ZnTiBr6 (R-3)

ZnTiBr6 was built from ZnTiCl6 (R-3; itself made from CaPtF6 by substitution) by replacing Cl by Br.

We optimised the atoms and lattice with plane-wave PBEsol in VASP, keeping the symmetry. For comparison we relaxed it with the machine-learned potential PET-MAD-S 1.6.

Computing times, on virtual CPUs of a shared server
Method | k-points | One run
PBEsol (VASP) | 6×6×6 | 3.6 min on 1 CPU
PET-MAD-S 1.6 | n/a | under 1 s on 1 CPU
One run is the wall time to compute the 8-atom cell from scratch, at fixed geometry with those k-points, plus any analysis of its bands, orbitals and charges, which differs between methods.

A machine-learned potential finds that this structure, once disturbed, distorts and gains at least 102 meV per atom. The formation energy's elemental references include the Br2 molecule.

The crystal is trigonal, R-3 (No. 148, hexagonal axes), with a = 6.370 Å, c = 17.275 Å. Its sites are Br 18f (0.0016, 0.3239, 0.0821); Ti 3a (0, 0, 0); Zn 3b (0, 0, 1/2). Ti has 6 Br at 2.50 Å; Zn has 6 Br at 2.60 Å.

At 0 K, PET-MAD-S 1.6 finds it unstable, with imaginary vibration at the zone centre (down to 37i cm⁻¹).

Property | Method and value
Band gap (eV) | PBEsol gives 1.04
Formation energy (eV/atom) | PBEsol gives −1.117, PET-MAD-S 1.6 gives −1.245
Volume per atom (Å³) | PBEsol gives 25.30, PET-MAD-S 1.6 gives 26.43
Bulk modulus (GPa) | PET-MAD-S 1.6 gives 28
Harmonic-mean hole mass (m_e) | PBEsol gives 0.59

In PBEsol the gap is indirect; the valence edge is mainly Br p; the conduction edge is mainly Ti d.